Computed properties of MgCd2Zn2O5 (R3m)

The starting structure is that of ZnO (F-43m), with 2/5 of the Zn replaced by Cd and 1/5 of the Zn replaced by Mg in one ordered arrangement.

Method
Structure relaxed by PBE in the program Quantum ESPRESSO. Also run on that structure: r2SCAN (VASP). Relaxed separately: the machine-learned potential MACE-MPA-0.

Computing times, on virtual CPUs of a shared server
Method | k-points | One run
PBE (Quantum ESPRESSO) | 9×9×9 | 3.8 min on 16 CPUs
r2SCAN (VASP) | 9×9×9 | not given
MACE-MPA-0 | n/a | under 1 s on 1 CPU
One run is the wall time to compute the 10-atom cell from scratch, at fixed geometry with those k-points, plus any analysis of its bands, orbitals and charges, which differs between methods.

Structure
{"space_group": "R3m (No. 160, hexagonal axes)", "abc_angstrom": [3.38, 3.38, 42.396], "angles": [90, 90, 120], "sites": [["O", "3a", 0, 0, 0.3482], ["O", "3a", 0, 0, 0.7422], ["O", "3a", 0, 0, 0.1509], ["O", "3a", 0, 0, 0.5587], ["O", "3a", 0, 0, 0.9529], ["Mg", "3a", 0, 0, 0.395], ["Zn", "3a", 0, 0, 0.9997], ["Zn", "3a", 0, 0, 0.6051], ["Cd", "3a", 0, 0, 0.7946], ["Cd", "3a", 0, 0, 0.2027]]}

Mg has 4 O at 1.98 to 2.04 Å; Zn has 4 O at 1.97 to 2.05 Å; Cd has 4 O at 2.18 to 2.22 Å.

Properties
Property | Method and value
Band gap (eV) | PBE gives 0.15, r2SCAN gives 0.41
Formation energy (eV/atom) | PBE gives −1.433, MACE-MPA-0 gives −1.592
Volume per atom (Å³) | PBE gives 13.98, MACE-MPA-0 gives 14.10
Bulk modulus (GPa) | MACE-MPA-0 gives 103

The PBE gap is so narrow that the bands may be crossed or inverted.

Stability
At 0 K, MACE-MPA-0 finds no imaginary vibration in a supercell of 40 atoms.